Relaxed structures: Cs2Rb2Cl3Br

One point defect at a time was put into strained Cs2Rb2Cl3Br: Cl vacancy (next to 2 Br, 4 Cl, 4 Cs and 4 Rb); Cs vacancy (site 2 of 2); Li interstitial. The perfect cell has 32 atoms. Its lattice was held, and the atoms relaxed.

Cs2Rb2Cl3Br (Pmm2), under +0.8% of biaxial strain in the (100) plane ({110} on the underlying tetragonal axes), relaxed in PBE:
{"group": "Pmm2", "cell": {"a": 5.834, "b": 5.921, "c": 8.395}, "sites": [["Br", "1a", 0, 0, 0.737], ["Cl", "1a", 0, 0, 0.257], ["Cl", "1d", 0.5, 0.5, 0.2622], ["Cl", "1d", 0.5, 0.5, 0.7441], ["Cs", "1b", 0, 0.5, 0.0045], ["Cs", "1c", 0.5, 0, 0.0044], ["Rb", "1b", 0, 0.5, 0.4965], ["Rb", "1c", 0.5, 0, 0.4943]]}

A neutral Cl vacancy (next to 2 Br, 4 Cl, 4 Cs and 4 Rb) in Cs2Rb2Cl3Br (Pmm2), under +0.8% of biaxial strain in the (100) plane ({110} on the underlying tetragonal axes), 32-atom cell, spin-polarized, relaxed in PBE:
{"group": "Imm2", "cell": {"a": 11.668, "b": 11.842, "c": 16.79}, "sites": [["Br", "2a", 0, 0, 0.1335], ["Br", "2a", 0, 0, 0.6312], ["Br", "2b", 0, 0.5, 0.1314], ["Br", "2b", 0, 0.5, 0.6314], ["Cl", "2a", 0, 0, 0.8717], ["Cl", "2b", 0, 0.5, 0.3714], ["Cl", "2b", 0, 0.5, 0.8715], ["Cl", "8e", 0.2498, 0.2497, 0.6278], ["Cl", "8e", 0.25, 0.25, 0.3691], ["Cs", "4c", 0.2484, 0.5, 0.9988], ["Cs", "4c", 0.2494, 0, 0.9978], ["Cs", "4d", 0, 0.2496, 0.9976], ["Cs", "4d", 0, 0.2521, 0.4987], ["Rb", "4c", 0.2466, 0.5, 0.7514], ["Rb", "4c", 0.2492, 0, 0.7532], ["Rb", "4d", 0, 0.2493, 0.752], ["Rb", "4d", 0, 0.2539, 0.2502]]}

A neutral Cs vacancy (site 2 of 2) in Cs2Rb2Cl3Br (Pmm2), under +0.8% of biaxial strain in the (100) plane ({110} on the underlying tetragonal axes), 32-atom cell, spin-polarized, relaxed in PBE:
{"group": "Imm2", "cell": {"a": 11.668, "b": 11.842, "c": 16.79}, "sites": [["Br", "4c", 0.245, 0.5, 0.3798], ["Br", "4c", 0.2484, 0, 0.3839], ["Cl", "4c", 0.2416, 0, 0.1153], ["Cl", "4c", 0.2491, 0, 0.6206], ["Cl", "4d", 0, 0.2366, 0.8846], ["Cl", "4d", 0, 0.2413, 0.6133], ["Cl", "4d", 0, 0.2425, 0.3766], ["Cl", "4d", 0, 0.2512, 0.1199], ["Cs", "2a", 0, 0, 0.2441], ["Cs", "2a", 0, 0, 0.7454], ["Cs", "2b", 0, 0.5, 0.2446], ["Cs", "8e", 0.2317, 0.2658, 0.7456], ["Rb", "2a", 0, 0, 0.0036], ["Rb", "2a", 0, 0, 0.5038], ["Rb", "2b", 0, 0.5, 0.5292], ["Rb", "2b", 0, 0.5, 0.9964], ["Rb", "8e", 0.2484, 0.2501, 0.0037]]}

A neutral Li interstitial in Cs2Rb2Cl3Br (Pmm2), under +0.8% of biaxial strain in the (100) plane ({110} on the underlying tetragonal axes), 32-atom cell, relaxed in PBE:
33
Lattice="0 0 -11.6682 -5.9209 -8.3951 5.8341 -5.9209 8.3951 -5.8341" pbc="T T T"
Rb -5.982 4.149 -14.471
Cs -8.905 0.162 -11.693
Rb -8.743 4.196 -11.724
Br -5.906 6.174 -11.672
Cl -5.846 2.101 -11.64
Cl -3.004 -2.202 -8.823
Cs -5.962 -0.145 -8.806
Cl -8.666 2.096 -8.798
Cl -8.86 -2.226 -8.669
Cs -11.786 -0.054 -8.749
Rb -5.905 4.108 -8.727
Cl -2.622 3.218 -8.46
Cs -8.833 0.119 -5.955
Rb -8.816 -4.223 -5.872
Cs -2.931 -0.008 -5.885
Cl -5.872 -6.298 -5.815
Br -5.854 -2.264 -5.761
Cl -5.866 2.114 -5.818
Rb -8.764 4.128 -5.765
Br -5.816 6.141 -5.808
Rb -3.109 3.957 -5.262
Rb -5.318 -4.493 -3.052
Cl -9.027 -1.501 -3.096
Cs -5.862 0.129 -2.966
Cl -2.867 -2.254 -2.886
Cs -0.117 0.052 -2.925
Cl -8.795 2.322 -2.875
Cl -2.945 2.087 -2.751
Li -7.967 -3.075 -2.073
Br -6.273 -2.407 -0.349
Cs -2.941 -0.07 -0.017
Cl -5.795 -6.313 0.051
Rb -5.78 -4.336 2.978
